Relaxed structures: Ti4AlN3

The amount of S in Ti4AlN3 was varied, by putting it in place of one N atom (site 2 of 2) in cells of 64 and 16 atoms. In each cell the atoms and the lattice relaxed.

Ti4AlN3 (P63/mmc), relaxed in PBEsol+U (Quantum ESPRESSO):
{"group": "P6_3/mmc", "cell": {"a": 2.976, "c": 23.34}, "sites": [["Al", "2c", "1/3", "2/3", 0.25], ["N", "2a", 0, 0, 0], ["N", "4f", "1/3", "2/3", 0.6057], ["Ti", "4e", 0, 0, 0.154], ["Ti", "4f", "1/3", "2/3", 0.0535]]}

Ti4AlN3 (P63/mmc), relaxed in LDA (GPAW):
{"group": "P6_3/mmc", "cell": {"a": 2.945, "c": 23.08}, "sites": [["Al", "2c", "1/3", "2/3", 0.25], ["N", "2a", 0, 0, 0], ["N", "4f", "1/3", "2/3", 0.6056], ["Ti", "4e", 0, 0, 0.1541], ["Ti", "4f", "1/3", "2/3", 0.0537]]}

Ti4AlN3 (P63/mmc), relaxed in revTPSS (VASP):
{"group": "P6_3/mmc", "cell": {"a": 2.983, "c": 23.399}, "sites": [["Al", "2c", "1/3", "2/3", 0.25], ["N", "2a", 0, 0, 0], ["N", "4f", "1/3", "2/3", 0.6057], ["Ti", "4e", 0, 0, 0.155], ["Ti", "4f", "1/3", "2/3", 0.054]]}

Ti4AlN3 (P63/mmc), relaxed in HISS (our DFT code):
{"group": "P6_3/mmc", "cell": {"a": 2.954, "c": 23.178}, "sites": [["Al", "2c", "1/3", "2/3", 0.25], ["N", "2a", 0, 0, 0], ["N", "4f", "1/3", "2/3", 0.605], ["Ti", "4e", 0, 0, 0.1546], ["Ti", "4f", "1/3", "2/3", 0.0542]]}

S substituting for N (site 2 of 2) in Ti4AlN3 (P63/mmc), 4.17% S, spin-polarized, relaxed in r2SCAN (our DFT code):
{"group": "P3m1", "cell": {"a": 6.0, "c": 23.463}, "sites": [["Al", "1a", 0, 0, 0.2493], ["Al", "1c", "2/3", "1/3", 0.7547], ["Al", "3d", 0.0005, 0.5003, 0.2493], ["Al", "3d", 0.1696, 0.3392, 0.7517], ["N", "1a", 0, 0, 0.8964], ["N", "1b", "1/3", "2/3", 0.0009], ["N", "1b", "1/3", "2/3", 0.497], ["N", "1c", "2/3", "1/3", 0.1056], ["N", "1c", "2/3", "1/3", 0.3926], ["N", "3d", 0.0009, 0.5005, 0.6042], ["N", "3d", 0.1665, 0.333, 0.3929], ["N", "3d", 0.1667, 0.3333, 0.1055], ["N", "3d", 0.3333, 0.1667, 0.0009], ["N", "3d", 0.3355, 0.1678, 0.4977], ["N", "3d", 0.5002, 0.0004, 0.8963], ["S", "1a", 0, 0, 0.6094], ["Ti", "1a", 0, 0, 0.0545], ["Ti", "1a", 0, 0, 0.4442], ["Ti", "1b", "1/3", "2/3", 0.1543], ["Ti", "1b", "1/3", "2/3", 0.3446], ["Ti", "1b", "1/3", "2/3", 0.6533], ["Ti", "1b", "1/3", "2/3", 0.8478], ["Ti", "1c", "2/3", "1/3", 0.5532], ["Ti", "1c", "2/3", "1/3", 0.9474], ["Ti", "3d", 0.1666, 0.3332, 0.9474], ["Ti", "3d", 0.1736, 0.3473, 0.5494], ["Ti", "3d", 0.3326, 0.1663, 0.3443], ["Ti", "3d", 0.3327, 0.1664, 0.8474], ["Ti", "3d", 0.3333, 0.1666, 0.1543], ["Ti", "3d", 0.3616, 0.1808, 0.6584], ["Ti", "3d", 0.5, 0, 0.0545], ["Ti", "3d", 0.5013, 0.0026, 0.444]]}

S substituting for N (site 2 of 2) in Ti4AlN3 (P63/mmc), 4.17% S, spin-polarized, relaxed in PBEsol (our DFT code):
{"group": "P3m1", "cell": {"a": 5.966, "c": 23.308}, "sites": [["Al", "1a", 0, 0, 0.2493], ["Al", "1c", "2/3", "1/3", 0.7547], ["Al", "3d", 0.0004, 0.5002, 0.2493], ["Al", "3d", 0.1692, 0.3383, 0.7517], ["N", "1a", 0, 0, 0.8961], ["N", "1b", "1/3", "2/3", 0.0009], ["N", "1b", "1/3", "2/3", 0.4969], ["N", "1c", "2/3", "1/3", 0.1058], ["N", "1c", "2/3", "1/3", 0.3924], ["N", "3d", 0.0009, 0.5004, 0.6044], ["N", "3d", 0.1665, 0.333, 0.3927], ["N", "3d", 0.1667, 0.3334, 0.1058], ["N", "3d", 0.3334, 0.1667, 0.0009], ["N", "3d", 0.3355, 0.1678, 0.4978], ["N", "3d", 0.5002, 0.0004, 0.8961], ["S", "1a", 0, 0, 0.6093], ["Ti", "1a", 0, 0, 0.0544], ["Ti", "1a", 0, 0, 0.4444], ["Ti", "1b", "1/3", "2/3", 0.1539], ["Ti", "1b", "1/3", "2/3", 0.345], ["Ti", "1b", "1/3", "2/3", 0.653], ["Ti", "1b", "1/3", "2/3", 0.8481], ["Ti", "1c", "2/3", "1/3", 0.5529], ["Ti", "1c", "2/3", "1/3", 0.9474], ["Ti", "3d", 0.1666, 0.3333, 0.9475], ["Ti", "3d", 0.1736, 0.3472, 0.5494], ["Ti", "3d", 0.3326, 0.1663, 0.3447], ["Ti", "3d", 0.3327, 0.1664, 0.8478], ["Ti", "3d", 0.3332, 0.1666, 0.1539], ["Ti", "3d", 0.3616, 0.1808, 0.6579], ["Ti", "3d", 0.5, 0, 0.0544], ["Ti", "3d", 0.5013, 0.0025, 0.4441]]}

S substituting for N (site 2 of 2) in Ti4AlN3 (P63/mmc), 16.7% S, spin-polarized, relaxed in r2SCAN (our DFT code):
16
Lattice="3.021 0 0 -1.5105 2.6162 0 0 0 24.1883" pbc="T T T"
N 0 0 0.126
Ti 0 1.744 1.368
N 1.51 0.872 2.567
Ti 0 0 3.697
Al 0 1.744 5.929
Ti 0 0 8.149
N 1.51 0.872 9.276
Ti 0 1.744 10.522
N 0 0 11.743
Ti 1.51 0.872 12.861
S 0 1.744 14.656
Ti 0 0 16.33
Al 1.51 0.872 18.504
Ti 0 0 20.744
N 0 1.744 21.871
Ti 1.51 0.872 23.068

S substituting for N (site 2 of 2) in Ti4AlN3 (P63/mmc), 16.7% S, spin-polarized, relaxed in PBEsol (our DFT code):
16
Lattice="2.999 0 0 -1.4995 2.5972 0 0 0 24.057" pbc="T T T"
N 0 0 0.125
Ti 0 1.731 1.357
N 1.5 0.866 2.557
Ti 0 0 3.667
Al 0 1.731 5.896
Ti 0 0 8.113
N 1.5 0.866 9.226
Ti 0 1.731 10.462
N 0 0 11.678
Ti 1.5 0.866 12.796
S 0 1.731 14.582
Ti 0 0 16.233
Al 1.5 0.866 18.404
Ti 0 0 20.641
N 0 1.731 21.747
Ti 1.5 0.866 22.945

S substituting for N (site 2 of 2) in Ti4AlN3 (P63/mmc), 16.7% S, spin-polarized, relaxed in LDA (GPAW):
16
Lattice="2.9798 0 0 -1.4899 2.5806 0 0 0 23.8744" pbc="T T T"
N 0 0 0.122
Ti 0 1.72 1.347
N 1.49 0.86 2.541
Ti 0 0 3.643
Al 0 1.72 5.851
Ti 0 0 8.046
N 1.49 0.86 9.154
Ti 0 1.72 10.382
N 0 0 11.59
Ti 1.49 0.86 12.707
S 0 1.72 14.476
Ti 0 0 16.115
Al 1.49 0.86 18.262
Ti 0 0 20.477
N 0 1.72 21.577
Ti 1.49 0.86 22.768
